Trigonal LiTmS2 from first principles

This crystal was derived from KTmS2 (R-3m) by replacing K by Li.

How was it computed?
We optimised the atoms and lattice with plane-wave PBEsol in our DFT code, keeping the symmetry. We then ran PBEsol+SOC (VASP) on the result.

Computing times, on virtual CPUs of a shared AMD EPYC server
Method | k-points | One run
PBEsol (our DFT code) | 10×10×10 | 65 s on 1 CPU
PBEsol+SOC (VASP) | 10×10×10 | not given
r2SCAN (VASP) | 10×10×10 | not given
HSE06 (our DFT code) | 8×8×8 | 2.4 min on 6 CPUs
One run is the wall time to compute the 4-atom cell from scratch, at fixed geometry with those k-points, plus any analysis of its bands, orbitals and charges, which differs between methods.

The formation energy's elemental references include the S8 molecule. PBEsol: Without U the 4f levels lie too near the Fermi level. PBEsol+SOC: Without U the 4f levels lie too near the Fermi level; the spins' axis needn't be the easy one; such a functional's orbital moments tend to be too small, by 30 to 50% in metallic Fe and Co and several times over in CoO; the orbital moments and any gap depend on which of an open shell's states the run finds, which needn't be the lowest. The density of states is a broadened average over interpolated bands, and can be 20% or more from the value at the Fermi level itself. The spins were started parallel, and another order may lie lower. A review of the runs doubts the spin moment per atom, band gap and density of states from LDA+U (VASP), as the run may have ended in a false, metastable or unconverged electronic or spin state.

Where are the atoms?
The crystal is trigonal (R-3m). Its primitive cell in POSCAR format:
LiTmS2
1.0
0 1.9153 -3.3174
0 -3.8307 0
-5.9883 1.9153 1.1058
S Li Tm
2 1 1
Direct
0.7497 0.4994 0.249
0.2503 0.5006 0.751
0 0 0
0.5 0 0.5

What does the calculation predict?
Property | Method and value
Formation energy (eV/atom) | PBEsol gives −1.720
Spin moment per atom (μB) | PBEsol gives 0.48, PBEsol+SOC gives 0.42
Volume per atom (Å³) | PBEsol gives 19.02
Density of states at E_F (states/eV per atom) | PBEsol gives 2.18, PBEsol+SOC gives 1.96

It has no band gap in PBEsol, and the states at the Fermi level are mainly Tm f. All-electron LDA (VWN) in the program FLEUR disagrees on the density of states at E_F, giving 3.48 states/eV per atom. LDA+U in the program VASP disagrees on the density of states at E_F, giving 1.21 states/eV per atom. r2SCAN-L in the program VASP has no result, as it failed a test of convergence.

What has been measured?
The measured lattice constant a is 3.829 Å (quoted by Havlák et al., 2015), while PBEsol gives 3.831 Å. The measured lattice constant c is 18.48 Å (quoted by Havlák et al., 2015), while PBEsol gives 17.965 Å. The measured volume per atom is 19.55 Å³ (quoted by Havlák et al., 2015), while PBEsol gives 19.02 Å³.

What is known of its stability?
At 0 K, the machine-learned potential PET-OMat-S finds no imaginary vibration in a supercell of 32 atoms.